Relaxed structures: TiCoNi2Si4

In TiCoNi2Si4, every Si atom was replaced by Al or Ge. Each began in the structure of TiCoNi2Si4, and the atoms and the lattice relaxed within its symmetry.

TiCoNi2Ge4 (Pm), unstable to distortion according to a learned potential, relaxed in PBEsol (VASP) (doubtful):
{"group": "Pm", "cell": {"a": 5.407, "b": 3.702, "c": 5.518, "beta": 90.9}, "sites": [["Co", "1a", 0.6611, 0, 0.5063], ["Ge", "1a", 0.0844, 0, 0.692], ["Ge", "1a", 0.3969, 0, 0.1459], ["Ge", "1b", 0.6295, 0.5, 0.8385], ["Ge", "1b", 0.8778, 0.5, 0.3258], ["Ni", "1a", 0.8278, 0, 0.0318], ["Ni", "1b", 0.1783, 0.5, 0.988], ["Ti", "1b", 0.3442, 0.5, 0.4717]]}

TiCoNi2Al4 (Pm), held on the lattice of TiCoNi2Si4, relaxed in PBEsol (VASP):
{"group": "Pm", "cell": {"a": 5.63, "b": 2.863, "c": 6.214, "beta": 90.72}, "sites": [["Al", "1a", 0.064, 0, 0.4407], ["Al", "1a", 0.741, 0, 0.0634], ["Al", "1b", 0.3754, 0.5, 0.9068], ["Al", "1b", 0.7748, 0.5, 0.681], ["Co", "1a", 0.4522, 0, 0.6138], ["Ni", "1a", 0.0622, 0, 0.8196], ["Ni", "1b", 0.0634, 0.5, 0.147], ["Ti", "1b", 0.4668, 0.5, 0.3278]]}
